Relaxed structures: Ru4AuAl5

Films of Ru4AuAl5 with (110) faces were cut to different thicknesses. Each has the bulk's composition, and bare surfaces. Indices refer to the conventional cell of the ordered crystal (P4/mmm). The in-plane lattice was held at the bulk's, and all atoms relaxed.

Ru4AuAl5 (P4/mmm), relaxed in PBEsol (GPAW):
{"group": "P4/mmm", "cell": {"a": 3.038, "c": 14.853}, "sites": [["Al", "1d", 0.5, 0.5, 0.5], ["Al", "2h", 0.5, 0.5, 0.1156], ["Al", "2h", 0.5, 0.5, 0.3041], ["Au", "1a", 0, 0, 0], ["Ru", "2g", 0, 0, 0.2014], ["Ru", "2g", 0, 0, 0.401]]}

The (110) surface of Ru4AuAl5 (P4/mmm), 4.3 Å film, relaxed in r2SCAN (VASP):
20
Lattice="14.8776 0 0 0 4.2976 0 0 0 15.145" pbc="T T F"
Au 0 2.149 6.246
Al 1.595 0 6.537
Al 13.282 0 6.537
Ru 2.942 2.149 6.496
Ru 5.935 2.149 6.512
Ru 8.943 2.149 6.512
Ru 11.935 2.149 6.496
Al 4.459 0 6.606
Al 7.439 0 6.613
Al 10.418 0 6.606
Al 4.459 2.149 8.539
Al 7.439 2.149 8.532
Al 10.418 2.149 8.539
Ru 2.942 0 8.649
Ru 5.935 0 8.633
Ru 8.943 0 8.633
Ru 11.935 0 8.649
Al 1.595 2.149 8.608
Al 13.282 2.149 8.608
Au 0 0 8.899

The (110) surface of Ru4AuAl5 (P4/mmm), 4.3 Å film, relaxed in PBEsol (GPAW):
20
Lattice="14.8524 0 0 0 4.2969 0 0 0 15.145" pbc="T T F"
Au 0 2.148 6.268
Al 1.617 0 6.501
Al 4.481 0 6.541
Al 7.426 0 6.518
Al 10.371 0 6.541
Al 13.235 0 6.501
Ru 2.981 2.148 6.521
Ru 5.957 2.148 6.541
Ru 8.896 2.148 6.541
Ru 11.872 2.148 6.521
Ru 2.981 0 8.624
Ru 5.957 0 8.604
Ru 8.896 0 8.604
Ru 11.872 0 8.624
Al 1.617 2.148 8.644
Al 4.481 2.148 8.604
Al 7.426 2.148 8.627
Al 10.371 2.148 8.604
Al 13.235 2.148 8.644
Au 0 0 8.878

The (110) surface of Ru4AuAl5 (P4/mmm), 6.4 Å film, relaxed in r2SCAN (VASP):
30
Lattice="14.8776 0 0 0 4.2976 0 0 0 17.2901" pbc="T T F"
Au 0 2.149 6.346
Al 1.646 0 6.423
Al 13.231 0 6.423
Ru 2.987 2.149 6.533
Ru 11.891 2.149 6.533
Al 4.495 0 6.586
Al 7.439 0 6.579
Al 10.382 0 6.586
Ru 5.945 2.149 6.564
Ru 8.932 2.149 6.564
Au 0 0 8.645
Ru 2.929 0 8.645
Ru 5.952 0 8.645
Ru 8.925 0 8.645
Ru 11.949 0 8.645
Al 1.652 2.149 8.645
Al 4.476 2.149 8.645
Al 7.439 2.149 8.645
Al 10.401 2.149 8.645
Al 13.226 2.149 8.645
Al 4.495 0 10.704
Al 7.439 0 10.711
Al 10.382 0 10.704
Ru 5.945 2.149 10.726
Ru 8.932 2.149 10.726
Ru 2.987 2.149 10.757
Ru 11.891 2.149 10.757
Al 1.646 0 10.867
Al 13.231 0 10.867
Au 0 2.149 10.944

The (110) surface of Ru4AuAl5 (P4/mmm), 6.4 Å film, relaxed in PBEsol (GPAW):
30
Lattice="14.8524 0 0 0 4.2969 0 0 0 17.2901" pbc="T T F"
Al 1.651 0 6.406
Al 13.202 0 6.406
Au 0 2.148 6.363
Al 7.426 0 6.536
Ru 2.995 2.148 6.545
Ru 11.857 2.148 6.545
Al 4.492 0 6.558
Al 10.36 0 6.558
Ru 5.939 2.148 6.586
Ru 8.913 2.148 6.586
Au 0 0 8.645
Ru 2.946 0 8.645
Ru 5.959 0 8.645
Ru 8.893 0 8.645
Ru 11.907 0 8.645
Al 1.642 2.148 8.645
Al 4.468 2.148 8.645
Al 7.426 2.148 8.645
Al 10.385 2.148 8.645
Al 13.21 2.148 8.645
Al 4.492 0 10.732
Al 10.36 0 10.732
Ru 2.995 2.148 10.745
Ru 5.939 2.148 10.704
Ru 8.913 2.148 10.704
Ru 11.857 2.148 10.745
Al 7.426 0 10.754
Al 1.651 0 10.884
Al 13.202 0 10.884
Au 0 2.148 10.927

The (110) surface of Ru4AuAl5 (P4/mmm), 8.6 Å film, relaxed in r2SCAN (VASP):
40
Lattice="14.8776 0 0 0 4.2976 0 0 0 19.4351" pbc="T T F"
Au 0 2.149 6.295
Al 1.658 0 6.433
Al 13.219 0 6.433
Ru 3.01 2.149 6.493
Ru 11.867 2.149 6.493
Al 4.516 0 6.597
Al 7.439 0 6.616
Al 10.362 0 6.597
Ru 5.958 2.149 6.559
Ru 8.92 2.149 6.559
Al 1.679 2.149 8.553
Al 4.484 2.149 8.643
Al 7.439 2.149 8.65
Al 10.393 2.149 8.643
Al 13.199 2.149 8.553
Au 0 0 8.696
Ru 2.939 0 8.669
Ru 5.948 0 8.7
Ru 8.93 0 8.7
Ru 11.938 0 8.669
Au 0 2.149 10.739
Ru 5.948 2.149 10.735
Ru 8.93 2.149 10.735
Al 4.484 0 10.792
Al 7.439 0 10.786
Al 10.393 0 10.792
Ru 2.939 2.149 10.766
Ru 11.938 2.149 10.766
Al 1.679 0 10.882
Al 13.199 0 10.882
Al 4.516 2.149 12.838
Al 7.439 2.149 12.819
Al 10.362 2.149 12.838
Ru 3.01 0 12.942
Ru 5.958 0 12.876
Ru 8.92 0 12.876
Ru 11.867 0 12.942
Al 1.658 2.149 13.002
Al 13.219 2.149 13.002
Au 0 0 13.14

The (110) surface of Ru4AuAl5 (P4/mmm), 8.6 Å film, relaxed in PBEsol (GPAW):
40
Lattice="14.8524 0 0 0 4.2969 0 0 0 19.4351" pbc="T T F"
Au 0 2.148 6.284
Al 1.654 0 6.399
Al 13.198 0 6.399
Ru 3.013 2.148 6.509
Ru 11.84 2.148 6.509
Al 4.499 0 6.568
Al 7.426 0 6.584
Al 10.353 0 6.568
Ru 5.948 2.148 6.591
Ru 8.904 2.148 6.591
Al 1.659 2.148 8.562
Al 13.193 2.148 8.562
Au 0 0 8.673
Ru 2.935 0 8.665
Ru 5.94 0 8.693
Ru 8.913 0 8.693
Ru 11.918 0 8.665
Al 4.462 2.148 8.661
Al 7.426 2.148 8.667
Al 10.39 2.148 8.661
Ru 5.94 2.148 10.742
Ru 8.913 2.148 10.742
Al 4.462 0 10.774
Al 7.426 0 10.768
Al 10.39 0 10.774
Au 0 2.148 10.762
Ru 2.935 2.148 10.771
Ru 11.918 2.148 10.771
Al 1.659 0 10.873
Al 13.193 0 10.873
Ru 5.948 0 12.844
Ru 8.904 0 12.844
Ru 3.013 0 12.926
Ru 11.84 0 12.926
Al 4.499 2.148 12.867
Al 7.426 2.148 12.851
Al 10.353 2.148 12.867
Al 1.654 2.148 13.036
Al 13.198 2.148 13.036
Au 0 0 13.152
